Relaxed structures: Cr2PbGeI2

Biaxial strain was applied to a sheet of Cr2PbGeI2 in its plane. Positive strain is tensile. Only the atoms relaxed in the strained cells.

A sheet of Cr2PbGeI2, +0.5% biaxial strain in its plane, spin-polarized, relaxed in PBE (VASP):
6
Lattice="-4.1284 0 0 2.0642 -3.5753 0 0 0 21.3625" pbc="T T F"
I 0 -2.384 6.738
Cr 0 0 8.342
Ge -2.064 -1.192 9.527
Pb 0 -2.384 11.232
Cr 0 0 13.087
I -2.064 -1.192 14.587

A sheet of Cr2PbGeI2, +1% biaxial strain in its plane, spin-polarized, relaxed in PBE (VASP):
6
Lattice="-4.149 0 0 2.0745 -3.5931 0 0 0 21.3625" pbc="T T F"
I 0 -2.395 6.761
Cr 0 0 8.356
Ge -2.074 -1.198 9.537
Pb 0 -2.395 11.228
Cr 0 0 13.072
I -2.074 -1.198 14.559

A sheet of Cr2PbGeI2, +1.5% biaxial strain in its plane, spin-polarized, relaxed in PBE (VASP):
6
Lattice="-4.1695 0 0 2.0848 -3.6109 0 0 0 21.3625" pbc="T T F"
I 0 -2.407 6.784
Cr 0 0 8.37
Ge -2.085 -1.204 9.545
Pb 0 -2.407 11.224
Cr 0 0 13.058
I -2.085 -1.204 14.532
